Relaxed structures from a DFT study of Ru on Ti's site in TiO2 (P42/mnm)

They can include metastable forms and reference structures, such as a clean host or a free molecule. Learned potentials proposed many of the starting structures, and made any amorphous part.

A periodic cell (O52RuTi25, charge +3, net moment 1 μB), relaxed in DD-RSH-CAM:
78
Lattice="9.1927 0 -2.9531 0 4.5963 -8.8593 4.5963 9.1927 0" pbc="T T T"
O 8.306 5.487 -10.37
Ti 6.744 7.042 -10.344
O 10.092 8.297 -10.331
O 8.32 10.069 -10.33
Ti 11.457 11.495 -10.292
O 10.086 12.9 -10.343
Ti 4.61 4.594 -8.874
O 1.38 5.973 -8.857
O 6.02 6.003 -8.879
O 10.575 5.989 -8.873
O 3.172 7.771 -8.863
O 7.797 7.776 -8.88
Ti 4.562 9.228 -8.859
O 6.017 10.582 -8.864
O 7.807 12.357 -8.863
O 12.403 12.408 -8.869
Ru 4.677 13.711 -8.86
Ti 9.204 9.128 -8.843
O 10.623 10.609 -8.848
Ti 9.257 4.538 -8.684
O 0.894 3.706 -7.432
O 5.491 3.706 -7.37
O 3.709 5.483 -7.396
O 8.324 5.465 -7.371
Ti 2.333 6.901 -7.369
Ti 6.884 6.881 -7.386
Ti 11.477 6.914 -7.385
O 5.484 8.301 -7.404
O 10.089 8.3 -7.379
O 3.709 10.086 -7.395
O 8.321 10.069 -7.381
O 12.924 10.072 -7.39
Ti 6.99 11.411 -7.405
Ti 11.489 11.495 -7.355
Ti 4.571 4.619 -5.958
Ti 4.622 9.22 -5.986
O 3.178 3.188 -5.911
O 7.789 3.186 -5.875
O 6.013 5.999 -5.917
O 10.605 6.023 -5.894
O 3.176 7.776 -5.916
O 7.799 7.771 -5.911
Ti 9.209 9.176 -5.884
O 6.003 10.601 -5.92
O 10.615 10.604 -5.886
Ti 9.165 4.586 -5.827
O 5.501 8.289 -4.472
Ti 2.346 2.257 -4.443
Ti 6.737 2.443 -4.404
O 0.902 3.686 -4.387
O 5.449 3.743 -4.421
O 10.086 3.706 -4.413
O 3.684 5.511 -4.442
O 8.306 5.483 -4.411
Ti 6.941 6.868 -4.446
Ti 11.45 6.902 -4.44
O 10.082 8.309 -4.419
O 8.301 10.079 -4.435
O 12.898 10.085 -4.392
Ti 4.653 9.141 -3.127
O 5.996 1.427 -2.952
O 3.173 3.18 -2.955
Ti 4.527 4.727 -2.973
O 7.781 7.781 -2.951
O 1.392 1.377 -2.932
O 7.777 3.195 -2.948
Ti 9.246 4.558 -2.931
O 5.986 6.018 -2.95
O 10.616 6.023 -2.942
O 3.201 7.818 -2.938
O 12.408 7.822 -2.948
Ti 9.179 9.177 -2.938
O 3.713 0.884 -1.469
Ti 2.337 2.299 -1.512
O 5.451 3.739 -1.494
O 3.69 5.506 -1.471
Ti 6.989 6.799 -1.473
O 5.483 8.302 -1.422

A periodic cell (O52RuTi25, charge +2, net moment 2 μB), relaxed in DD-RSH-CAM:
78
Lattice="9.1927 0 -2.9531 0 4.5963 -8.8593 4.5963 9.1927 0" pbc="T T T"
O 8.297 5.496 -10.381
Ti 6.736 7.055 -10.336
O 10.094 8.298 -10.331
O 8.313 10.075 -10.33
Ti 11.468 11.493 -10.305
O 10.086 12.901 -10.339
Ti 4.589 4.615 -8.868
O 1.385 5.972 -8.861
O 6.015 6.004 -8.876
O 10.576 5.986 -8.878
O 3.172 7.775 -8.861
O 7.795 7.777 -8.877
O 6.01 10.591 -8.863
O 10.617 10.614 -8.858
O 7.797 12.365 -8.864
O 12.397 12.412 -8.875
Ti 9.202 9.145 -8.841
Ti 4.539 9.248 -8.845
Ti 9.292 4.508 -8.712
O 0.888 3.71 -7.412
O 5.494 3.707 -7.382
O 3.716 5.483 -7.389
O 8.324 5.467 -7.382
Ti 2.333 6.888 -7.37
Ti 6.9 6.871 -7.383
Ti 11.484 6.904 -7.383
O 5.485 8.299 -7.392
O 10.085 8.299 -7.386
O 3.707 10.083 -7.379
O 8.314 10.073 -7.385
O 12.905 10.093 -7.391
Ti 6.936 11.465 -7.404
Ti 11.472 11.52 -7.37
O 3.19 3.183 -5.913
O 7.786 3.193 -5.891
Ti 4.605 4.576 -5.922
O 6.014 6.004 -5.911
O 10.601 6.015 -5.898
O 3.183 7.769 -5.914
O 7.787 7.78 -5.908
Ti 4.647 9.186 -5.946
Ti 9.207 9.193 -5.901
O 6.008 10.596 -5.912
O 10.609 10.605 -5.902
Ti 9.141 4.612 -5.837
Ti 2.354 2.241 -4.433
Ti 6.868 2.314 -4.4
O 0.91 3.684 -4.394
O 5.48 3.714 -4.421
O 10.08 3.712 -4.418
O 3.697 5.489 -4.442
O 8.305 5.488 -4.409
Ti 6.897 6.911 -4.435
Ti 11.466 6.899 -4.45
O 5.483 8.308 -4.431
O 10.082 8.306 -4.424
O 8.311 10.077 -4.433
O 12.908 10.074 -4.421
O 1.413 1.391 -2.953
O 3.184 3.18 -2.95
Ti 4.565 4.673 -2.992
O 3.191 7.79 -2.966
O 12.411 7.814 -2.952
Ti 4.555 9.235 -3.043
O 6.002 1.421 -2.937
O 7.781 3.192 -2.934
Ti 9.243 4.561 -2.933
O 5.993 6.013 -2.947
O 10.617 6.019 -2.947
O 7.782 7.784 -2.946
Ti 9.199 9.162 -2.939
O 3.71 0.889 -1.473
Ti 2.318 2.303 -1.511
O 5.451 3.74 -1.479
O 3.692 5.499 -1.475
Ti 6.982 6.802 -1.473
O 5.481 8.303 -1.441
Ru 4.641 9.15 -0.054

A periodic cell (O52RuTi25, charge +1, net moment 3 μB), relaxed in DD-RSH-CAM:
78
Lattice="9.1927 0 -2.9531 0 4.5963 -8.8593 4.5963 9.1927 0" pbc="T T T"
O 8.309 5.482 -10.355
Ti 6.854 6.935 -10.341
O 10.089 8.304 -10.335
O 8.311 10.082 -10.334
Ti 11.473 11.488 -10.309
O 10.084 12.899 -10.337
Ru 0.002 4.596 -8.859
Ti 4.609 4.605 -8.861
O 1.388 5.982 -8.858
O 6.008 6.003 -8.862
O 10.6 6.001 -8.859
O 3.176 7.769 -8.862
O 7.792 7.783 -8.863
Ti 4.585 9.205 -8.853
Ti 9.204 9.159 -8.857
O 6.011 10.591 -8.861
O 10.61 10.603 -8.858
O 7.793 12.37 -8.86
O 12.387 12.384 -8.857
Ti 9.195 4.6 -8.821
O 0.888 3.709 -7.403
O 5.49 3.707 -7.379
O 3.711 5.486 -7.384
O 8.308 5.484 -7.384
Ti 2.315 6.894 -7.367
Ti 6.889 6.902 -7.381
O 5.485 8.302 -7.385
O 10.086 8.301 -7.382
O 3.708 10.079 -7.385
O 8.309 10.08 -7.383
O 12.905 10.081 -7.378
Ti 6.94 11.46 -7.396
Ti 11.494 11.499 -7.374
O 3.186 3.187 -5.912
O 7.791 3.188 -5.901
Ti 4.592 4.595 -5.914
Ti 9.185 4.585 -5.895
O 6.009 6.006 -5.905
O 10.605 6.008 -5.901
O 3.188 7.779 -5.91
O 7.785 7.782 -5.906
Ti 4.608 9.204 -5.917
Ti 9.204 9.193 -5.897
O 6.003 10.601 -5.91
O 10.607 10.601 -5.9
Ti 2.302 2.289 -4.438
Ti 6.855 2.327 -4.416
O 0.889 3.708 -4.434
O 5.485 3.708 -4.429
O 10.086 3.71 -4.427
O 3.707 5.487 -4.429
O 8.309 5.487 -4.427
Ti 2.302 6.894 -4.429
Ti 6.905 6.887 -4.432
Ti 11.478 6.893 -4.445
O 5.485 8.305 -4.427
O 10.083 8.302 -4.427
O 8.304 10.082 -4.433
O 12.905 10.079 -4.409
O 1.407 1.404 -2.955
O 6.001 1.418 -2.951
O 3.183 3.185 -2.953
O 7.783 3.198 -2.951
Ti 4.59 4.629 -2.954
Ti 9.208 4.582 -2.958
O 10.617 6.02 -2.95
O 3.194 7.787 -2.953
O 12.405 7.806 -2.953
Ti 4.601 9.189 -2.989
Ti 9.183 9.182 -2.95
O 6.002 6.005 -2.948
O 7.785 7.785 -2.949
O 3.709 0.889 -1.475
Ti 2.319 2.3 -1.502
O 5.482 3.707 -1.478
O 3.705 5.485 -1.476
Ti 6.939 6.852 -1.471
O 5.484 8.306 -1.457

A periodic cell (O52RuTi25, net moment 2 μB), relaxed in DD-RSH-CAM:
78
Lattice="9.1927 0 -2.9531 0 4.5963 -8.8593 4.5963 9.1927 0" pbc="T T T"
O 8.283 5.508 -10.281
Ti 6.88 6.908 -10.34
O 10.087 8.299 -10.334
O 8.311 10.079 -10.335
Ti 11.482 11.48 -10.318
O 10.085 12.901 -10.334
Ti 4.609 4.607 -8.857
Ti 9.195 4.598 -8.89
O 1.383 5.975 -8.857
O 6 6.01 -8.854
O 10.602 6.004 -8.855
O 3.176 7.768 -8.859
O 7.785 7.792 -8.855
Ti 9.19 9.173 -8.865
O 6.005 10.599 -8.859
O 10.607 10.606 -8.867
O 7.784 12.378 -8.86
O 12.382 12.383 -8.858
Ti 4.597 9.198 -8.839
O 5.485 3.709 -7.384
O 3.704 5.484 -7.382
O 8.304 5.491 -7.366
Ti 2.303 6.9 -7.367
Ti 6.899 6.893 -7.379
O 5.484 8.305 -7.389
O 10.088 8.303 -7.383
O 3.708 10.085 -7.39
O 8.309 10.08 -7.383
O 12.898 10.086 -7.398
Ti 6.919 11.486 -7.391
Ti 11.509 11.486 -7.379
O 0.913 3.684 -7.328
O 3.194 3.181 -5.901
O 7.783 3.195 -5.913
Ti 4.597 4.59 -5.911
Ti 9.18 4.59 -5.93
O 6.007 6.004 -5.905
O 10.607 6.01 -5.899
O 3.187 7.779 -5.912
O 7.785 7.784 -5.906
Ti 4.614 9.199 -5.881
Ti 9.201 9.199 -5.902
O 6.011 10.594 -5.899
O 10.598 10.606 -5.91
O 12.88 10.104 -4.484
Ti 2.287 2.301 -4.432
Ti 6.877 2.302 -4.422
O 0.895 3.703 -4.414
O 5.483 3.71 -4.429
O 10.086 3.704 -4.421
O 3.707 5.486 -4.428
O 8.309 5.484 -4.423
Ti 2.303 6.893 -4.429
Ti 6.896 6.897 -4.434
Ti 11.489 6.886 -4.444
O 5.489 8.297 -4.444
O 10.088 8.305 -4.43
O 8.309 10.08 -4.427
O 1.411 1.405 -2.953
O 6.01 1.411 -2.952
O 7.788 3.189 -2.953
Ti 9.196 4.588 -2.974
O 6.008 5.996 -2.955
O 10.617 6.02 -2.953
O 3.191 7.784 -2.957
O 7.793 7.778 -2.957
O 12.411 7.815 -2.954
Ti 9.183 9.18 -2.954
O 3.187 3.183 -2.944
Ti 4.605 4.615 -2.944
Ti 4.602 9.19 -2.921
O 3.708 0.887 -1.477
Ti 2.311 2.309 -1.495
O 5.483 3.709 -1.476
O 3.706 5.49 -1.477
Ti 6.914 6.876 -1.471
O 5.51 8.279 -1.53
Ru 0.002 0.001 0

A periodic cell (O52RuTi25, charge -1, net moment 1 μB), relaxed in DD-RSH-CAM:
78
Lattice="9.1927 0 -2.9531 0 4.5963 -8.8593 4.5963 9.1927 0" pbc="T T T"
O 8.257 5.535 -10.262
Ti 6.878 6.901 -10.342
O 10.088 8.294 -10.333
O 8.314 10.071 -10.338
Ti 11.483 11.475 -10.347
O 10.084 12.9 -10.33
Ti 9.19 4.586 -8.956
Ru 0.002 4.596 -8.859
Ti 4.619 4.602 -8.855
O 1.427 6.017 -8.859
O 10.608 6.005 -8.862
O 3.195 7.788 -8.857
Ti 9.206 9.175 -8.879
O 6.012 10.598 -8.856
O 10.601 10.598 -8.857
O 7.788 12.374 -8.86
O 12.378 12.38 -8.867
O 5.988 6.017 -8.849
O 7.778 7.798 -8.849
Ti 4.609 9.196 -8.82
O 5.483 3.714 -7.388
O 3.705 5.483 -7.378
O 8.302 5.493 -7.376
Ti 2.297 6.885 -7.382
Ti 6.926 6.888 -7.38
O 5.485 8.309 -7.383
O 10.089 8.298 -7.381
O 3.708 10.085 -7.381
O 8.313 10.072 -7.382
O 12.898 10.09 -7.393
Ti 6.917 11.48 -7.379
Ti 11.522 11.474 -7.386
O 0.941 3.655 -7.309
Ti 9.191 4.603 -5.953
O 3.208 3.176 -5.893
O 7.773 3.204 -5.921
Ti 4.598 4.586 -5.903
O 6.007 6.006 -5.905
O 10.6 6.003 -5.912
O 3.194 7.785 -5.9
O 7.787 7.782 -5.906
Ti 4.604 9.185 -5.859
Ti 9.199 9.203 -5.909
O 6.02 10.585 -5.89
O 10.586 10.612 -5.918
O 12.853 10.133 -4.503
Ti 2.273 2.314 -4.426
Ti 6.878 2.308 -4.432
O 0.895 3.699 -4.419
O 5.481 3.717 -4.429
O 10.085 3.703 -4.43
O 3.705 5.49 -4.43
O 8.308 5.48 -4.429
Ti 2.301 6.893 -4.43
Ti 6.869 6.9 -4.432
Ti 11.497 6.903 -4.429
O 5.492 8.295 -4.435
O 10.088 8.306 -4.434
O 8.31 10.075 -4.423
O 6.006 1.415 -2.952
O 3.192 3.191 -2.954
O 7.782 3.19 -2.955
Ti 9.183 4.592 -2.991
O 6.015 5.99 -2.962
O 10.598 6 -2.954
O 3.186 7.783 -2.95
O 7.805 7.771 -2.962
O 12.366 7.772 -2.952
Ti 9.173 9.186 -2.957
O 1.415 1.408 -2.945
Ti 4.588 4.612 -2.933
Ti 4.604 9.201 -2.856
O 3.709 0.888 -1.482
Ti 2.309 2.313 -1.466
O 5.479 3.718 -1.474
O 3.705 5.494 -1.479
Ti 6.913 6.886 -1.47
O 5.537 8.254 -1.549

A periodic cell (O52RuTi25, charge -2), relaxed in DD-RSH-CAM:
78
Lattice="9.1927 0 -2.9531 0 4.5963 -8.8593 4.5963 9.1927 0" pbc="T T T"
Ti 11.493 11.477 -10.367
Ti 6.886 6.893 -10.344
O 10.087 8.293 -10.33
O 8.316 10.065 -10.339
O 10.082 12.901 -10.328
O 8.234 5.556 -10.249
Ti 9.189 4.588 -9.003
Ru 0.002 4.596 -8.859
Ti 4.619 4.597 -8.854
O 10.609 6.005 -8.867
O 1.46 6.051 -8.858
O 3.211 7.805 -8.856
Ti 9.208 9.182 -8.883
O 6.019 10.593 -8.854
O 10.595 10.593 -8.851
O 7.799 12.369 -8.858
O 12.376 12.378 -8.877
O 5.977 6.023 -8.845
O 7.771 7.806 -8.845
Ti 4.616 9.193 -8.815
O 5.485 3.717 -7.389
O 3.707 5.482 -7.375
O 8.299 5.495 -7.382
Ti 2.292 6.881 -7.396
Ti 6.932 6.882 -7.384
O 5.487 8.311 -7.377
O 10.09 8.293 -7.38
O 3.711 10.084 -7.375
O 8.314 10.066 -7.379
O 12.9 10.095 -7.39
Ti 6.909 11.483 -7.373
Ti 11.529 11.466 -7.394
O 0.963 3.635 -7.297
Ti 9.195 4.609 -5.967
O 3.217 3.172 -5.885
O 7.766 3.211 -5.93
Ti 4.599 4.584 -5.901
O 6.007 6.007 -5.905
O 10.594 5.997 -5.922
O 3.2 7.792 -5.889
O 7.786 7.781 -5.906
Ti 9.199 9.205 -5.911
O 6.028 10.578 -5.881
O 10.576 10.616 -5.926
Ti 4.6 9.179 -5.845
O 12.83 10.154 -4.514
Ti 2.266 2.322 -4.417
Ti 6.886 2.305 -4.439
O 0.894 3.693 -4.422
O 5.48 3.723 -4.433
O 10.083 3.704 -4.436
O 3.704 5.496 -4.432
O 8.306 5.478 -4.434
Ti 2.302 6.893 -4.43
Ti 6.863 6.906 -4.428
Ti 11.502 6.907 -4.414
O 5.495 8.293 -4.429
O 10.087 8.306 -4.437
O 8.309 10.072 -4.422
O 5.995 1.42 -2.954
O 3.199 3.196 -2.96
O 7.774 3.195 -2.957
Ti 9.176 4.594 -2.997
O 6.022 5.982 -2.966
O 10.582 5.982 -2.956
O 12.333 7.738 -2.953
O 7.816 7.765 -2.966
Ti 9.173 9.19 -2.958
O 1.417 1.41 -2.935
Ti 4.586 4.606 -2.929
O 3.184 7.782 -2.944
Ti 4.604 9.2 -2.809
O 5.559 8.232 -1.562
O 3.712 0.887 -1.483
O 5.477 3.723 -1.473
O 3.706 5.495 -1.482
Ti 6.905 6.894 -1.467
Ti 2.299 2.311 -1.447
